Crystal record: SrAg3Ga2 (C2/m)

The starting structure is a calculated one from the Alexandria database (agm003426034).

Structure relaxed by r2SCAN in our DFT code. Also run on that structure: mTASK (VASP). Relaxed separately: PBEsol (our DFT code) and the machine-learned potential PET-OMat-S.

Computing times, on virtual CPUs of a shared AMD EPYC server
Method | k-points | One run
r2SCAN (our DFT code) | 8×5×8 | 1.9 min on 2 CPUs
r2SCAN (VASP) | 8×5×8 | not given
PBEsol (our DFT code) | 8×5×8 | 76 s on 2 CPUs
r2SCAN+SOC (our DFT code) | 8×5×8 | 2.2 min on 8 CPUs
mTASK (VASP) | 8×5×8 | not given
HSE06 (our DFT code) | 8×5×8 | 73 s on 16 CPUs
HSEsol (our DFT code) | 8×5×8 | 73 s on 16 CPUs
PET-OMat-S | n/a | under 1 s on 1 CPU
One run is the wall time to compute the 12-atom cell from scratch, at fixed geometry with those k-points, plus any analysis of its bands, orbitals and charges, which differs between methods.

mTASK is a more strongly nonlocal form of the meta-GGA TASK, made for the gaps of low-dimensional materials. The density of states is a broadened average over interpolated bands, and can be 20% or more from the value at the Fermi level itself.

data_SrAg3Ga2
_symmetry_space_group_name_H-M 'C2/m'
_symmetry_Int_Tables_number 12
_cell_length_a 16.55
_cell_length_b 4.348
_cell_length_c 7.906
_cell_angle_alpha 90
_cell_angle_beta 115.49
_cell_angle_gamma 90
loop_
_atom_site_label
_atom_site_fract_x
_atom_site_fract_y
_atom_site_fract_z
Ga1 0.1894 0 0.6739
Ga2 0.5174 0 0.1681
Sr1 0.1525 0 0.0696
Ag1 0.0349 0 0.3639
Ag2 0.318 0 0.5611
Ag3 0.4064 0 0.3251

Formation energy (eV/atom): r2SCAN gives −0.243, PBEsol gives −0.251, PET-OMat-S gives −0.247
Volume per atom (Å³): r2SCAN gives 21.40, PBEsol gives 20.70, PET-OMat-S gives 22.02
Bulk modulus (GPa): PBEsol gives 64, PET-OMat-S gives 52
Density of states within 0.4 eV of E_F (states/eV per atom): r2SCAN gives 0.42, PBEsol gives 0.44, mTASK gives 0.37
Shear modulus (GPa): PBEsol gives 19, PET-OMat-S gives 16
Debye temperature from elasticity (K): PBEsol gives 197, PET-OMat-S gives 182
Highest phonon at Γ (cm⁻¹): PBEsol gives 232, PET-OMat-S gives 207

It has no band gap in r2SCAN. It has none in HSE06 or HSEsol either.

At 0 K, PBEsol finds no imaginary vibration at the zone centre.